Relaxed structures: YNbO4

One point defect at a time was put into YNbO4: O vacancy (4-fold site); Y vacancy; Nb vacancy. The perfect cell has 24 atoms. Its lattice was held, and the atoms relaxed.

A neutral Y vacancy in YNbO4 (P2/c), 24-atom cell, spin-polarized, relaxed in PBEsol (VASP):
23
Lattice="-4.9797 4.8075 -0.4021 0.7205 5.093 -5.3432 0.1688 -5.0713 -5.4093" pbc="T T T"
Y -0.403 2.491 -9.441
O -3.696 6.18 -8.828
O -2.234 3.606 -8.712
O -1.353 1.254 -7.776
O 0.197 -1.161 -7.704
Y -3.268 2.301 -7.096
Nb -0.689 -0.022 -6.605
Nb -0.587 4.993 -6.586
O -4.4 5.952 -6.132
O -2.061 -1.293 -5.88
O -1.982 3.824 -5.936
O 0.095 -3.904 -5.707
O -4.53 3.546 -5.458
O -4.188 8.846 -5.512
O -2.292 0.928 -5.371
O -1.965 6.227 -5.241
Nb -3.299 4.885 -4.732
Nb -3.595 -0.198 -4.521
O -4.073 5.84 -3.287
O -2.772 3.924 -3.183
O -2.001 1.044 -2.468
O -0.46 -1.372 -2.295
Y -3.662 2.386 -1.715
